Crystal record: LaCu2BiS4 (P2/m)

LaCu2BiS4 was derived from LaAg2BiS4 (P2/m) by replacing Ag by Cu.

Structure relaxed by r2SCAN in the program VASP. Also run on that structure: the hybrid HSE06 (VASP). Relaxed separately: PBEsol (VASP) and the machine-learned potential MACE-MPA-0.

Computing times, on virtual CPUs of a shared Intel Xeon server
Method | k-points | One run
r2SCAN (VASP) | 7×10×6 | not given
r2SCAN (GPAW) | 7×10×6 | 23 min on 8 CPUs
PBEsol (VASP) | 7×10×6 | not given
HSE06 (VASP) | 4×6×4 | not given
MACE-MPA-0 | n/a | under 1 s on 1 CPU
One run is the wall time to compute the 8-atom cell from scratch, at fixed geometry with those k-points, plus any analysis of its bands, orbitals and charges, which differs between methods.

A machine-learned potential finds that this structure, once disturbed, distorts and gains at least 139 meV per atom. Spin-orbit coupling is left out of the properties listed below, though the crystal holds Bi. The formation energy's elemental references include the S8 molecule.

Property | Method and value
Band gap (eV) | r2SCAN gives 0.40, HSE06 gives 0.94, PBEsol gives 0.20
Formation energy (eV/atom) | r2SCAN gives −0.834, PBEsol gives −0.725, MACE-MPA-0 gives −0.696
Volume per atom (Å³) | r2SCAN gives 20.99, PBEsol gives 19.88, MACE-MPA-0 gives 21.52

In r2SCAN the gap is indirect; the valence edge is mainly Cu d and S p; the conduction edge is mainly Bi p and Cu s.

At 0 K, MACE-MPA-0 finds it unstable against strain.

data_LaCu2BiS4
_symmetry_space_group_name_H-M 'P2/m'
_symmetry_Int_Tables_number 10
_cell_length_a 6.647
_cell_length_b 3.869
_cell_length_c 7.306
_cell_angle_alpha 90
_cell_angle_beta 116.64
_cell_angle_gamma 90
loop_
_atom_site_label
_atom_site_fract_x
_atom_site_fract_y
_atom_site_fract_z
S1 0.2309 0 0.7065
S2 0.2186 0.5 0.2143
Cu1 0 0 0
Cu2 0 0.5 0.5
La1 0.5 0.5 0
Bi1 0.5 0 0.5

La has 6 S at 2.85 to 2.93 Å; Cu has 6 S at 2.50 to 3.15 Å; Bi has 6 S at 2.81 to 2.85 Å.